Computed properties of Mn2FeIn (P4/mmm)

This crystal was derived from Mn2FeGa (P4/mmm) by replacing Ga by In.

We optimised the atoms and lattice with plane-wave PBEsol, keeping the symmetry. For comparison we relaxed it with the hybrid HSE06, the machine-learned potential MACE-MPA-0 and r2SCAN.

Computing times, on virtual CPUs of a shared AMD EPYC server
Method | k-points | One run
PBEsol | 10×10×12 | 52 s on 1 CPU
r2SCAN | 10×10×12 | 59 s on 1 CPU
HSE06 | 8×8×10 | 42 s on 8 CPUs
HISS | 8×8×10 | 46 s on 8 CPUs
MACE-MPA-0 | n/a | under 1 s on 1 CPU
PBEsol+DMFT (w2dynamics) | 18×16×16 | not given
One run is the wall time to compute the 4-atom cell from scratch, at fixed geometry with those k-points, plus any analysis of its bands, orbitals and charges, which differs between methods. DMFT's k-points and times are for primitive cells, which can have fewer atoms, and one run covers its bands and all the iterations of its loop.

The formation energy's elemental references include antiferromagnetic fcc Mn. HSE06 tends to make a metal's bands too wide and its moments too large, so a GGA is often nearer to measurement. The density of states is a broadened average over interpolated bands, and can be 20% or more from the value at the Fermi level itself. Bulk Mn2FeIn was computed with parallel spins. At its relaxed geometry under PBEsol, the lower of two antiparallel starts ends within 15 meV per magnetic atom, so the true order is left open. A review of the runs doubts the density of states, spin moment per atom, bulk modulus and shear modulus from r2SCAN, HSE06 and HISS, as this method may have relaxed the cell to another structure than the given one.

The crystal is tetragonal (P4/mmm). Its primitive cell in POSCAR format:
Mn2FeIn
1.0
3.9606 0 0
0 3.9606 0
0 0 3.4588
Mn Fe In
2 1 1
Direct
0 0.5 0.5
0.5 0 0.5
0 0 0
0.5 0.5 0

At 0 K, PBEsol finds no imaginary vibration at the zone centre. In PBEsol it is unstable against its elements.

Formation energy (eV/atom): PBEsol gives 0.297, MACE-MPA-0 gives 0.200
Spin moment per atom (μB): PBEsol gives 1.77, HSE06 gives 2.78, r2SCAN gives 2.56
Volume per atom (Å³): PBEsol gives 13.56, MACE-MPA-0 gives 14.77
Bulk modulus (GPa): PBEsol gives 113, MACE-MPA-0 gives 107
Density of states at E_F (states/eV per atom): PBEsol gives 1.03, HSE06 gives 0.27, r2SCAN gives 0.63
Shear modulus (GPa): PBEsol gives 61, MACE-MPA-0 gives 59

It has no band gap in PBEsol, and the states at the Fermi level are mainly Mn d and Fe d. It has none in HSE06 or HISS either. Dynamical mean-field theory (PBEsol+DMFT in w2dynamics; U = 6.6 eV and J = 0.82 eV on Fe d; U = 6 eV and J = 0.76 eV on Mn d) describes the paramagnet at 600 K. Such results depend on U and J. The paramagnet is a bad metal, in which d electrons of Mn and Fe scatter too strongly to form quasiparticles, so it has no mass enhancement. It has unscreened d moments of up to 2.9 μB.